Relaxed structures: V3Sn

The amount of Rh in V3Sn was varied, by putting it in place of one Sn atom in cells of 32 and 16 atoms. In each cell the atoms and the lattice relaxed.

V3Sn (Pm-3n), relaxed in r2SCAN+D3(BJ)-ATM:
{"group": "Pm-3n", "cell": {"a": 4.917}, "sites": [["Sn", "2a", 0, 0, 0], ["V", "6c", 0, 0.5, 0.25]]}

Rh substituting for Sn in V3Sn (Pm-3n), 12.5% Rh, relaxed in r2SCAN:
{"group": "Im-3", "cell": {"a": 9.822}, "sites": [["Rh", "2a", 0, 0, 0], ["Sn", "6b", 0, 0, 0.5], ["Sn", "8c", 0.25, 0.25, 0.25], ["V", "24g", 0, 0.2448, 0.1202], ["V", "24g", 0, 0.2473, 0.3731]]}

Rh substituting for Sn in V3Sn (Pm-3n), 12.5% Rh, relaxed in PBEsol:
{"group": "Im-3", "cell": {"a": 9.753}, "sites": [["Rh", "2a", 0, 0, 0], ["Sn", "6b", 0, 0, 0.5], ["Sn", "8c", 0.25, 0.25, 0.25], ["V", "24g", 0, 0.2441, 0.12], ["V", "24g", 0, 0.2477, 0.3736]]}

Rh substituting for Sn in V3Sn (Pm-3n), 12.5% Rh, relaxed in r2SCAN+D3(BJ)-ATM:
{"group": "Im-3", "cell": {"a": 9.788}, "sites": [["Rh", "2a", 0, 0, 0], ["Sn", "6b", 0, 0, 0.5], ["Sn", "8c", 0.25, 0.25, 0.25], ["V", "24g", 0, 0.2449, 0.1202], ["V", "24g", 0, 0.2474, 0.3731]]}

Rh substituting for Sn in V3Sn (Pm-3n), 12.5% Rh, relaxed in HSE06:
{"group": "Im-3", "cell": {"a": 9.772}, "sites": [["Rh", "2a", 0, 0, 0], ["Sn", "6b", 0, 0, 0.5], ["Sn", "8c", 0.25, 0.25, 0.25], ["V", "24g", 0, 0.2456, 0.1202], ["V", "24g", 0, 0.2463, 0.3731]]}

Rh substituting for Sn in V3Sn (Pm-3n), 12.5% Rh, relaxed in HISS:
{"group": "Im-3", "cell": {"a": 9.74}, "sites": [["Rh", "2a", 0, 0, 0], ["Sn", "6b", 0, 0, 0.5], ["Sn", "8c", 0.25, 0.25, 0.25], ["V", "24g", 0, 0.2461, 0.1201], ["V", "24g", 0, 0.2464, 0.3741]]}

Rh substituting for Sn in V3Sn (Pm-3n), 25% Rh, relaxed in r2SCAN:
{"group": "Fm-3", "cell": {"a": 9.773}, "sites": [["Rh", "4a", 0, 0, 0], ["Sn", "4b", 0, 0, 0.5], ["Sn", "8c", 0.25, 0.25, 0.25], ["V", "48h", 0, 0.2459, 0.1214]]}

Rh substituting for Sn in V3Sn (Pm-3n), 25% Rh, relaxed in PBEsol:
{"group": "Fm-3", "cell": {"a": 9.708}, "sites": [["Rh", "4a", 0, 0, 0], ["Sn", "4b", 0, 0, 0.5], ["Sn", "8c", 0.25, 0.25, 0.25], ["V", "48h", 0, 0.245, 0.1208]]}

Rh substituting for Sn in V3Sn (Pm-3n), 25% Rh, relaxed in r2SCAN+D3(BJ)-ATM:
{"group": "Fm-3", "cell": {"a": 9.741}, "sites": [["Rh", "4a", 0, 0, 0], ["Sn", "4b", 0, 0, 0.5], ["Sn", "8c", 0.25, 0.25, 0.25], ["V", "48h", 0, 0.2461, 0.1214]]}

Rh substituting for Sn in V3Sn (Pm-3n), 25% Rh, relaxed in HSE06:
{"group": "Fm-3", "cell": {"a": 9.72}, "sites": [["Rh", "4a", 0, 0, 0], ["Sn", "4b", 0, 0, 0.5], ["Sn", "8c", 0.25, 0.25, 0.25], ["V", "48h", 0, 0.2471, 0.1217]]}

Rh substituting for Sn in V3Sn (Pm-3n), 25% Rh, relaxed in HISS:
{"group": "Fm-3", "cell": {"a": 9.693}, "sites": [["Rh", "4a", 0, 0, 0], ["Sn", "4b", 0, 0, 0.5], ["Sn", "8c", 0.25, 0.25, 0.25], ["V", "48h", 0, 0.2476, 0.1212]]}
